Relaxed structures: TaNb2Mo3Co7

In TaNb2Mo3Co7, every Ta atom was replaced by Al, Zr or W. Each began in the structure of TaNb2Mo3Co7, and the atoms and the lattice relaxed within its symmetry.

TaNb2Mo3Co7 (R3m), spin-polarized, relaxed in r2SCAN (doubtful):
{"group": "R3m", "cell": {"a": 4.821, "c": 25.93}, "sites": [["Co", "3a", 0, 0, 0.0001], ["Co", "9b", 0.0032, 0.5016, 0.4079], ["Co", "9b", 0.1684, 0.3368, 0.9248], ["Mo", "3a", 0, 0, 0.455], ["Mo", "3a", 0, 0, 0.5489], ["Mo", "3a", 0, 0, 0.6507], ["Nb", "3a", 0, 0, 0.1661], ["Nb", "3a", 0, 0, 0.8322], ["Ta", "3a", 0, 0, 0.3488]]}

AlNb2Mo3Co7 (R3m), spin-polarized, relaxed in r2SCAN (doubtful):
{"group": "R3m", "cell": {"a": 4.821, "c": 25.591}, "sites": [["Al", "3a", 0, 0, 0.6528], ["Co", "3a", 0, 0, 0.9999], ["Co", "9b", 0.0054, 0.5027, 0.4075], ["Co", "9b", 0.1693, 0.3385, 0.9258], ["Mo", "3a", 0, 0, 0.3497], ["Mo", "3a", 0, 0, 0.4507], ["Mo", "3a", 0, 0, 0.5462], ["Nb", "3a", 0, 0, 0.167], ["Nb", "3a", 0, 0, 0.8338]]}

ZrNb2Mo3Co7 (R3m), spin-polarized, relaxed in r2SCAN (doubtful):
{"group": "R3m", "cell": {"a": 4.856, "c": 26.124}, "sites": [["Co", "3a", 0, 0, 0.9996], ["Co", "9b", 0.0025, 0.5012, 0.4087], ["Co", "9b", 0.1676, 0.3353, 0.9236], ["Mo", "3a", 0, 0, 0.4573], ["Mo", "3a", 0, 0, 0.5495], ["Mo", "3a", 0, 0, 0.6493], ["Nb", "3a", 0, 0, 0.1663], ["Nb", "3a", 0, 0, 0.8314], ["Zr", "3a", 0, 0, 0.3495]]}

WNb2Mo3Co7 (R3m), spin-polarized, relaxed in r2SCAN (doubtful):
{"group": "R3m", "cell": {"a": 4.803, "c": 25.747}, "sites": [["Co", "3a", 0, 0, 0.9999], ["Co", "9b", 0.0033, 0.5016, 0.4078], ["Co", "9b", 0.1682, 0.3365, 0.9256], ["Mo", "3a", 0, 0, 0.3476], ["Mo", "3a", 0, 0, 0.4523], ["Mo", "3a", 0, 0, 0.5472], ["Nb", "3a", 0, 0, 0.1665], ["Nb", "3a", 0, 0, 0.8338], ["W", "3a", 0, 0, 0.6527]]}
